Crystal record: HfNb5Ti4Si6 (Amm2)

HfNb5Ti4Si6 was modelled from HfZr5Ti4Si6 (Amm2; itself made from Zr3Ti2Si3 by substitution) by replacing Zr by Nb.

Method
The geometry is from PBE (Quantum ESPRESSO, 50 Ry cutoff) under symmetry constraints. Single-point runs followed with r2SCAN (VASP). Values from the machine-learned potential SevenNet-l3i5 follow a separate relaxation.

Computing times, on virtual CPUs of a shared server
Method | k-points | One run
PBE (Quantum ESPRESSO) | 6×5×5 | 4.1 min on 16 CPUs
r2SCAN (VASP) | 6×5×5 | not given
SevenNet-l3i5 | n/a | 1.1 s on 1 CPU
One run is the wall time to compute the 16-atom cell from scratch, at fixed geometry with those k-points, plus any analysis of its bands, orbitals and charges, which differs between methods.

The density of states is a broadened average over interpolated bands, and can be 20% or more from the value at the Fermi level itself.

Structure
The crystal is orthorhombic, Amm2 (No. 38), with a = 5.142 Å, b = 13.401 Å, c = 7.400 Å. Its sites are Si 2a (0, 0, 0.398), 4d (0, 0.3001, 0.304), 2b (1/2, 0, 0.599), 4e (1/2, 0.1995, 0.198); Ti 8f (0.249, 0.1654, 0.499); Nb 4d (0, 0.1289, 0.131), 2b (1/2, 0, 0.216), 4e (1/2, 0.3721, 0.373); Hf 2a (0, 0, 0.781).

Properties
Property | PBE | SevenNet-l3i5 | r2SCAN
Formation energy (eV/atom) | −0.713 | −0.761 | n/a
Volume per atom (Å³) | 15.94 | 15.91 | n/a
Bulk modulus (GPa) | n/a | 166 | n/a
Density of states within 0.4 eV of E_F (states/eV per atom) | 0.74 | n/a | 0.67

It has no band gap in PBE, and the states at the Fermi level are mainly Nb d and Ti d.

Stability
At 0 K, SevenNet-l3i5 finds no imaginary vibration in a supercell of 32 atoms.